Orthorhombic La2Li2HfZrPt4 from first principles

This crystal was built from LaScHfPt2 (I-4m2) by replacing 50% of the Hf by Zr in an ordered pattern, then replacing Sc by Li.

The DFT code relaxed the cell in r2SCAN, with the DFT code's soft PAW datasets, plane waves to 500 eV, Gaussian smearing of 0.1 eV. A copy was also relaxed with the hybrid HSEsol+SOC, PBEsol and the machine-learned potential SevenNet-0.

Computing times, on virtual CPUs of a shared AMD EPYC server
Method | k-points | One run
r2SCAN | 6×6×5 | 94 s on 1 CPU
PBEsol | 6×6×5 | 72 s on 1 CPU
r2SCAN+SOC | 6×6×5 | 2.2 min on 2 CPUs
HSEsol+SOC | 6×6×5 | 6.3 min on 16 CPUs
SevenNet-0 | n/a | under 1 s on 1 CPU
One run is the wall time to compute the 10-atom cell from scratch, at fixed geometry with those k-points, plus any analysis of its bands, orbitals and charges, which differs between methods.

The cell's proportions changed by 27% as it relaxed. HSEsol+SOC tends to make a metal's bands too wide and its moments too large, so a GGA is often nearer to measurement. HSEsol is HSE06's screened hybrid on PBEsol in place of PBE. The density of states is a broadened average over interpolated bands, and can be 20% or more from the value at the Fermi level itself.

{"space_group": "C222 (No. 21)", "abc_angstrom": [5.813, 12.458, 5.797], "angles": [90, 90, 90], "sites": [["Li", "2a", 0, 0, 0], ["Li", "2c", 0, 0.5, 0.5], ["La", "4k", 0.25, 0.75, 0.2492], ["Zr", "2b", 0, 0.5, 0], ["Hf", "2d", 0, 0, 0.5], ["Pt", "8l", 0.2483, 0.1373, 0.2528]]}

Property | r2SCAN | HSEsol+SOC | PBEsol | SevenNet-0
Formation energy (eV/atom) | −0.913 | n/a | −0.787 | −0.822
Volume per atom (Å³) | 20.99 | 20.34 | 20.39 | 21.25
Bulk modulus (GPa) | 101 | n/a | 105 | 82
Density of states at E_F (states/eV per atom) | 0.65 | 0.51 | 0.66 | n/a
Shear modulus (GPa) | 17 | n/a | 20 | 11
Debye temperature from elasticity (K) | 156 | n/a | 165 | 127
Highest phonon at Γ (cm⁻¹) | n/a | n/a | 443 | 372

It has no band gap in r2SCAN. It has none in HSEsol+SOC either.

At 0 K, PBEsol finds no imaginary vibration at the zone centre.